Relaxed structures: Li4NiPdAs4

Biaxial strain was applied to Li4NiPdAs4 in the (001) plane. Positive strain is tensile. Indices refer to the conventional cell of the ordered crystal (C2/m). The atoms and the rest of the lattice relaxed, so that the only stress is the imposed one.

Li4NiPdAs4 (C2/m), relaxed in LDA (SIESTA):
{"group": "C2/m", "cell": {"a": 12.393, "b": 5.356, "c": 4.991, "beta": 91.06}, "sites": [["As", "8j", 0.1227, 0.2677, 0.2271], ["Li", "4i", 0.072, 0.5, 0.7366], ["Li", "4i", 0.1893, 0, 0.7468], ["Ni", "2a", 0, 0, 0], ["Pd", "2c", 0, 0, 0.5]]}

Li4NiPdAs4 (C2/m), -1% biaxial strain in the (001) plane, relaxed in PBEsol (VASP):
{"group": "C2/m", "cell": {"a": 12.456, "b": 5.311, "c": 5.074, "beta": 90.98}, "sites": [["As", "8j", 0.1219, 0.2669, 0.2275], ["Li", "4i", 0.0717, 0.5, 0.7367], ["Li", "4i", 0.1908, 0, 0.7504], ["Ni", "2a", 0, 0, 0], ["Pd", "2c", 0, 0, 0.5]]}

Li4NiPdAs4 (C2/m), -1% biaxial strain in the (001) plane, relaxed in LDA (SIESTA):
{"group": "C2/m", "cell": {"a": 12.27, "b": 5.302, "c": 5.015, "beta": 91.03}, "sites": [["As", "8j", 0.1242, 0.2667, 0.2269], ["Li", "4i", 0.0723, 0.5, 0.7371], ["Li", "4i", 0.1884, 0, 0.7471], ["Ni", "2a", 0, 0, 0], ["Pd", "2c", 0, 0, 0.5]]}

Li4NiPdAs4 (C2/m), -0.5% biaxial strain in the (001) plane, relaxed in PBEsol (VASP):
{"group": "C2/m", "cell": {"a": 12.519, "b": 5.338, "c": 5.063, "beta": 91.01}, "sites": [["As", "8j", 0.1211, 0.2674, 0.2277], ["Li", "4i", 0.0715, 0.5, 0.7363], ["Li", "4i", 0.1913, 0, 0.7505], ["Ni", "2a", 0, 0, 0], ["Pd", "2c", 0, 0, 0.5]]}

Li4NiPdAs4 (C2/m), -0.5% biaxial strain in the (001) plane, relaxed in LDA (SIESTA):
{"group": "C2/m", "cell": {"a": 12.332, "b": 5.329, "c": 5.002, "beta": 91.05}, "sites": [["As", "8j", 0.1234, 0.2672, 0.227], ["Li", "4i", 0.0721, 0.5, 0.737], ["Li", "4i", 0.1888, 0, 0.7467], ["Ni", "2a", 0, 0, 0], ["Pd", "2c", 0, 0, 0.5]]}

Li4NiPdAs4 (C2/m), +0.5% biaxial strain in the (001) plane, relaxed in PBEsol (VASP):
{"group": "C2/m", "cell": {"a": 12.644, "b": 5.391, "c": 5.041, "beta": 91.02}, "sites": [["As", "8j", 0.1195, 0.2685, 0.2278], ["Li", "4i", 0.0712, 0.5, 0.7357], ["Li", "4i", 0.1922, 0, 0.7504], ["Ni", "2a", 0, 0, 0], ["Pd", "2c", 0, 0, 0.5]]}

Li4NiPdAs4 (C2/m), +0.5% biaxial strain in the (001) plane, relaxed in LDA (SIESTA):
{"group": "C2/m", "cell": {"a": 12.456, "b": 5.382, "c": 4.98, "beta": 91.08}, "sites": [["As", "8j", 0.122, 0.2681, 0.2273], ["Li", "4i", 0.0719, 0.5, 0.7363], ["Li", "4i", 0.1897, 0, 0.7468], ["Ni", "2a", 0, 0, 0], ["Pd", "2c", 0, 0, 0.5]]}

Li4NiPdAs4 (C2/m), +1% biaxial strain in the (001) plane, relaxed in PBEsol (VASP):
{"group": "C2/m", "cell": {"a": 12.707, "b": 5.418, "c": 5.031, "beta": 91.03}, "sites": [["As", "8j", 0.1188, 0.269, 0.2279], ["Li", "4i", 0.0711, 0.5, 0.7354], ["Li", "4i", 0.1926, 0, 0.7504], ["Ni", "2a", 0, 0, 0], ["Pd", "2c", 0, 0, 0.5]]}

Li4NiPdAs4 (C2/m), +1% biaxial strain in the (001) plane, relaxed in LDA (SIESTA):
{"group": "C2/m", "cell": {"a": 12.518, "b": 5.409, "c": 4.969, "beta": 91.1}, "sites": [["As", "8j", 0.1212, 0.2685, 0.2273], ["Li", "4i", 0.0717, 0.5, 0.736], ["Li", "4i", 0.1901, 0, 0.7467], ["Ni", "2a", 0, 0, 0], ["Pd", "2c", 0, 0, 0.5]]}

Li4NiPdAs4 (C2/m), +1% biaxial strain in the (001) plane, other dimensions held, relaxed in PBEsol (VASP):
{"group": "C2/m", "cell": {"a": 12.707, "b": 5.418, "c": 5.051, "beta": 91.03}, "sites": [["As", "8j", 0.1185, 0.2689, 0.2279], ["Li", "4i", 0.0712, 0.5, 0.7355], ["Li", "4i", 0.1926, 0, 0.7514], ["Ni", "2a", 0, 0, 0], ["Pd", "2c", 0, 0, 0.5]]}

Li4NiPdAs4 (C2/m), +1% biaxial strain in the (001) plane, other dimensions held, relaxed in LDA (SIESTA):
{"group": "C2/m", "cell": {"a": 12.518, "b": 5.409, "c": 4.991, "beta": 91.08}, "sites": [["As", "8j", 0.121, 0.2684, 0.2273], ["Li", "4i", 0.0718, 0.5, 0.736], ["Li", "4i", 0.1901, 0, 0.7473], ["Ni", "2a", 0, 0, 0], ["Pd", "2c", 0, 0, 0.5]]}
